Relaxed structures: In8PAs6Sb

In In8PAs6Sb, every In atom was replaced by Al or Ga. Each began in the structure of In8PAs6Sb, and the atoms and the lattice relaxed within its symmetry.

Ga8PAs6Sb (Pmm2), held on the lattice of In8PAs6Sb, relaxed in PBEsol (VASP):
{"group": "Pmm2", "cell": {"a": 8.656, "b": 8.673, "c": 6.103}, "sites": [["As", "1a", 0, 0, 0.251], ["As", "1b", 0, 0.5, 0.2469], ["As", "4i", 0.2488, 0.2451, 0.7502], ["Ga", "2e", 0.2527, 0, 0.0086], ["Ga", "2f", 0.2413, 0.5, 0.9875], ["Ga", "2g", 0, 0.2449, 0.4986], ["Ga", "2h", 0.5, 0.2337, 0.5038], ["P", "1c", 0.5, 0, 0.2542], ["Sb", "1d", 0.5, 0.5, 0.2502]]}
